Relaxed structures: Sr2Pd4P3Sb

One point defect at a time was put into Sr2Pd4P3Sb: Pd vacancy (site 3 of 3); Sb interstitial; H interstitial. The perfect cell has 30 atoms. Its lattice was held, and the atoms relaxed.

Sr2Pd4P3Sb (P-4m2), relaxed in r2SCAN:
{"group": "P-4m2", "cell": {"a": 4.358, "c": 10.213}, "sites": [["P", "1d", 0, 0, 0.5], ["P", "2g", 0, 0.5, 0.122], ["Pd", "1a", 0, 0, 0], ["Pd", "1b", 0.5, 0.5, 0], ["Pd", "2g", 0, 0.5, 0.3562], ["Sb", "1c", 0.5, 0.5, 0.5], ["Sr", "2g", 0, 0.5, 0.7616]]}

Sr2Pd4P3Sb (P-4m2), relaxed in PBEsol:
{"group": "P-4m2", "cell": {"a": 4.305, "c": 10.158}, "sites": [["P", "1d", 0, 0, 0.5], ["P", "2g", 0, 0.5, 0.122], ["Pd", "1a", 0, 0, 0], ["Pd", "1b", 0.5, 0.5, 0], ["Pd", "2g", 0, 0.5, 0.3549], ["Sb", "1c", 0.5, 0.5, 0.5], ["Sr", "2g", 0, 0.5, 0.7615]]}

A neutral Pd vacancy (site 3 of 3) in Sr2Pd4P3Sb (P-4m2), 30-atom cell, relaxed in r2SCAN:
29
Lattice="4.3577 4.3577 0 -8.7155 4.3577 0 0 0 10.2134" pbc="T T T"
Pd -2.253 2.222 0.001
Pd -0.037 4.444 0.008
Pd -6.462 6.494 0.001
Pd -4.321 8.629 0.008
P 2.179 4.358 1.196
P -6.525 4.342 1.285
P -2.191 4.373 1.285
Sr 0 2.179 2.344
Sr -4.342 2.215 2.493
Sr -4.374 6.5 2.493
Pd 2.179 4.358 3.613
Pd -2.185 4.324 3.722
Pd -6.53 4.391 3.722
P 0.109 4.567 4.976
P -4.466 8.506 4.976
P -4.358 4.358 5.092
Sb -2.179 6.537 5.133
Sb -1.809 2.127 5.197
Sb 1.809 2.231 5.197
Pd -4.235 2.189 6.502
Pd -4.481 6.526 6.502
Sr -6.58 4.363 7.726
Sr -2.135 4.352 7.726
Sr 2.179 4.358 7.801
P -4.374 2.222 8.911
P -4.341 6.493 8.911
P 0 2.179 9.182
Pd -4.358 4.358 10.207
Pd -2.179 6.537 10.187

A neutral Pd vacancy (site 3 of 3) in Sr2Pd4P3Sb (P-4m2), 30-atom cell, relaxed in PBEsol:
29
Lattice="4.3053 4.3053 0 -8.6106 4.3053 0 0 0 10.1578" pbc="T T T"
Pd -2.227 2.203 0
Pd -0.041 4.397 0.007
Pd -6.384 6.407 0
Pd -4.264 8.519 0.007
P 2.153 4.305 1.197
P -6.447 4.287 1.283
P -2.164 4.324 1.283
Sr 0 2.153 2.329
Sr -4.285 2.191 2.484
Sr -4.325 6.419 2.484
Pd 2.153 4.305 3.598
Pd -6.46 4.337 3.686
Pd -2.151 4.273 3.686
P 0.096 4.524 4.944
P -4.401 8.392 4.944
P -4.305 4.305 5.058
Sb -2.153 6.458 5.109
Sb -1.748 2.116 5.187
Sb 1.748 2.19 5.187
Pd -4.173 2.174 6.469
Pd -4.438 6.436 6.469
Sr -6.502 4.302 7.685
Sr -2.108 4.308 7.685
Sr 2.153 4.305 7.758
P -4.32 2.197 8.855
P -4.291 6.413 8.855
P 0 2.153 9.122
Pd -2.153 6.458 10.134
Pd -4.305 4.305 10.152

A neutral Sb interstitial in Sr2Pd4P3Sb (P-4m2), 30-atom cell, relaxed in r2SCAN:
31
Lattice="4.3577 4.3577 0 -8.7155 4.3577 0 0 0 10.2134" pbc="T T T"
P -1.342 0.799 1.062
P 1.586 3.725 1.062
P -6.298 4.354 1.216
P -2.174 4.528 1.216
Sr -4.241 2.222 2.358
Sr -4.231 6.659 2.358
Sr 0.122 2.262 2.805
Pd 2.301 4.441 3.366
Pd -2.115 4.408 3.549
Pd -6.356 4.473 3.549
Sb -2.057 6.62 4.927
Sb -2.183 2.183 4.978
P -8.503 4.417 4.994
P -4.236 4.441 4.996
P 0.031 4.464 4.994
Sb -6.289 6.699 4.978
Pd 0.122 2.262 6.13
Pd -4.296 2.24 6.414
Pd -4.176 6.642 6.414
Sr -6.354 4.422 7.527
Sr -2.118 4.46 7.527
Sr 2.301 4.441 7.676
P -4.301 2.303 8.748
Sb 0.122 2.262 8.745
P -4.171 6.578 8.748
Pd -2.302 2.536 10.07
Pd -8.298 4.21 10.077
Pd -4.236 4.441 10.086
Pd -0.174 4.671 10.077
Pd -6.17 6.345 10.07
Pd -2.057 6.62 10.118

A neutral Sb interstitial in Sr2Pd4P3Sb (P-4m2), 30-atom cell, relaxed in PBEsol:
31
Lattice="4.3053 4.3053 0 -8.6106 4.3053 0 0 0 10.1578" pbc="T T T"
P -1.316 0.802 1.069
P 1.557 3.668 1.069
P -6.221 4.299 1.207
P -2.149 4.476 1.207
Sr -4.19 2.198 2.347
Sr -4.18 6.577 2.347
Sr 0.12 2.235 2.804
Pd 2.273 4.387 3.346
Pd -6.283 4.421 3.52
Pd -2.086 4.354 3.52
Sb -2.032 6.54 4.896
Sb -2.153 2.157 4.95
P -8.413 4.369 4.961
P -4.185 4.387 4.966
P 0.043 4.406 4.961
Sb -6.217 6.618 4.95
Pd 0.12 2.235 6.12
Pd -4.243 2.212 6.387
Pd -4.126 6.563 6.387
Sr -6.281 4.371 7.481
Sr -2.088 4.403 7.481
Sr 2.273 4.387 7.632
Sb 0.12 2.235 8.71
P -4.259 2.284 8.694
P -4.11 6.491 8.694
Pd -2.28 2.497 10.01
Pd -8.207 4.156 10.021
Pd -4.185 4.387 10.022
Pd -0.163 4.619 10.021
Pd -6.09 6.278 10.01
Pd -2.032 6.54 10.055

A neutral H interstitial in Sr2Pd4P3Sb (P-4m2), 30-atom cell, relaxed in r2SCAN:
31
Lattice="4.3577 4.3577 0 -8.7155 4.3577 0 0 0 10.2134" pbc="T T T"
Pd -2.188 2.127 0.012
Pd -4.356 4.247 0.036
Pd 0.024 4.312 0.009
Pd -6.548 6.504 0.018
Pd -2.154 6.48 0.05
Pd -4.388 8.655 0.038
P -6.543 4.306 1.269
P -2.175 4.296 1.255
P 2.182 4.322 1.287
Sr 0.01 2.195 2.401
Sr -4.361 6.471 2.429
Sr 0.005 6.479 2.467
Pd -2.145 4.289 3.648
Pd -6.549 4.295 3.705
Pd 2.2 4.29 3.71
P 0.035 0.355 4.809
P -4.387 4.258 5.064
P -0.028 4.394 5.087
Sb -2.242 6.443 5.146
Sb -2.228 2.149 5.161
Sb -6.447 6.48 5.185
H -4.324 8.087 5.925
Pd 0.017 2.175 6.572
Pd -0.057 6.507 6.609
Pd -4.344 6.161 6.766
Sr -6.612 4.252 7.831
Sr -2.126 4.266 7.838
Sr 2.185 4.3 7.793
P 0 2.143 8.959
P 0.011 6.458 8.988
P -4.368 6.468 9.078

A neutral H interstitial in Sr2Pd4P3Sb (P-4m2), 30-atom cell, relaxed in PBEsol:
31
Lattice="4.3053 4.3053 0 -8.6106 4.3053 0 0 0 10.1578" pbc="T T T"
Pd -2.152 2.095 0.005
Pd -4.306 4.201 0.036
Pd 0.022 4.259 0.011
Pd -6.479 6.419 0.02
Pd -2.126 6.398 0.044
Pd -4.331 8.575 0.029
P -2.146 4.244 1.246
P -6.466 4.259 1.264
P 2.155 4.27 1.282
Sr 0.01 2.167 2.402
Sr -4.309 6.397 2.409
Sr 0.005 6.404 2.455
Pd -2.125 4.25 3.608
Pd -6.479 4.25 3.663
Pd 2.18 4.26 3.669
P 0.029 0.322 4.815
P -4.336 4.204 5.043
Sb -2.197 2.141 5.128
P -0.015 4.319 5.063
Sb -6.369 6.421 5.138
Sb -2.219 6.377 5.111
H -4.277 7.903 5.973
Pd 0.02 2.153 6.542
Pd -0.054 6.416 6.575
Pd -4.296 6.109 6.731
Sr 2.167 4.25 7.74
Sr -6.532 4.204 7.777
Sr -2.107 4.22 7.792
P -0.002 2.12 8.907
P 0.012 6.381 8.932
P -4.314 6.392 9.033
